LiNbSe3 (C2/c)

LiNbSe3 was built from LiNbO3 (R-3c) by relaxing it anew from a structure of space group C2/m, then replacing O by Se, then rearranging the Li and Nb atoms into a pattern of space group C2/c.

We optimised the atoms and lattice with plane-wave r2SCAN in VASP, keeping the symmetry. We then ran PBE (GPAW) on the result. For comparison we relaxed it with PBEsol (VASP) and the machine-learned potential PET-MAD-S 1.6.

Computing times, on virtual CPUs of a shared server
Method | k-points | One run
r2SCAN (VASP) | 6×6×5 | not given
r2SCAN (GPAW) | 6×6×5 | 3 min on 8 CPUs
PBEsol (VASP) | 6×6×5 | not given
PBE (GPAW) | 6×6×5 | 5.5 min on 2 CPUs
MS2 (GPAW) | 6×6×5 | 4.5 min on 4 CPUs
PET-MAD-S 1.6 | n/a | under 1 s on 1 CPU
One run is the wall time to compute the 10-atom cell from scratch, at fixed geometry with those k-points, plus any analysis of its bands, orbitals and charges, which differs between methods.

A machine-learned potential finds that this structure, once disturbed, distorts and gains at least 43 meV per atom. The density of states is a broadened average over interpolated bands, and can be 20% or more from the value at the Fermi level itself.

The crystal is monoclinic (C2/c). Its primitive cell in fractional coordinates:
a, b, c = 6.512, 6.512, 6.37 Å; α, β, γ = 100.79°, 100.79°, 118.03°
Li 0.3344 0.6656 0.5
Li 0.1593 0.8407 0
Nb 0.6621 0.3379 0.5
Nb 0.8316 0.1684 0
Se 0.7468 0.7532 0.75
Se 0.2468 0.2532 0.25
Se 0.058 0.4055 0.7547
Se 0.5945 0.942 0.2453
Se 0.8991 0.5644 0.2547
Se 0.4356 0.1009 0.7453

At 0 K, PET-MAD-S 1.6 finds it unstable, with imaginary vibration at the zone centre (down to 133i cm⁻¹). In r2SCAN another ordering, of space group C2/m, lies 44 meV/atom lower.

Property | Method and value
Formation energy (eV/atom) | r2SCAN gives −0.915, PBEsol gives −0.750, PET-MAD-S 1.6 gives −0.903
Volume per atom (Å³) | r2SCAN gives 22.21, PBEsol gives 21.02, PET-MAD-S 1.6 gives 21.92
Density of states within 0.4 eV of E_F (states/eV per atom) | r2SCAN gives 0.20, PBEsol gives 0.33, PBE gives 0.29

It has no band gap in r2SCAN, and the states at the Fermi level are mainly Se p and Nb d.